Relaxed structures: Ba2FeNbO6

Biaxial strain was applied to Ba2FeNbO6 in the (110) plane. Positive strain is tensile. The atoms and the rest of the lattice relaxed, so that the only stress is the imposed one.

Ba2FeNbO6 (P4/mmm), -1% biaxial strain in the (110) plane, spin-polarized, not the ground state, relaxed in PBEsol (VASP):
{"group": "Cmmm", "cell": {"a": 5.59, "b": 5.681, "c": 8.179}, "sites": [["Ba", "4k", 0, 0, 0.2701], ["Fe", "2c", 0, 0.5, 0.5], ["Nb", "2b", 0, 0.5, 0], ["O", "4e", 0.25, 0.25, 0], ["O", "4f", 0.25, 0.25, 0.5], ["O", "4l", 0, 0.5, 0.2393]]}

Ba2FeNbO6 (P4/mmm), -2% biaxial strain in the (110) plane, spin-polarized, not the ground state, relaxed in PBEsol (VASP):
{"group": "Cmmm", "cell": {"a": 5.534, "b": 5.717, "c": 8.096}, "sites": [["Ba", "4k", 0, 0, 0.2699], ["Fe", "2c", 0, 0.5, 0.5], ["Nb", "2b", 0, 0.5, 0], ["O", "4e", 0.25, 0.25, 0], ["O", "4f", 0.25, 0.25, 0.5], ["O", "4l", 0, 0.5, 0.2412]]}

Ba2FeNbO6 (P4/mmm), -3% biaxial strain in the (110) plane, spin-polarized, not the ground state, relaxed in PBEsol (VASP):
{"group": "Cmmm", "cell": {"a": 5.477, "b": 5.755, "c": 8.013}, "sites": [["Ba", "4k", 0, 0, 0.2696], ["Fe", "2c", 0, 0.5, 0.5], ["Nb", "2b", 0, 0.5, 0], ["O", "4e", 0.25, 0.25, 0], ["O", "4f", 0.25, 0.25, 0.5], ["O", "4l", 0, 0.5, 0.2432]]}

Ba2FeNbO6 (P4/mmm), -3% biaxial strain in the (110) plane, other dimensions held, spin-polarized, not the ground state, relaxed in PBEsol (VASP):
{"group": "Cmmm", "cell": {"a": 5.477, "b": 5.647, "c": 8.013}, "sites": [["Ba", "4k", 0, 0, 0.2695], ["Fe", "2c", 0, 0.5, 0.5], ["Nb", "2b", 0, 0.5, 0], ["O", "4e", 0.25, 0.25, 0], ["O", "4f", 0.25, 0.25, 0.5], ["O", "4l", 0, 0.5, 0.2436]]}
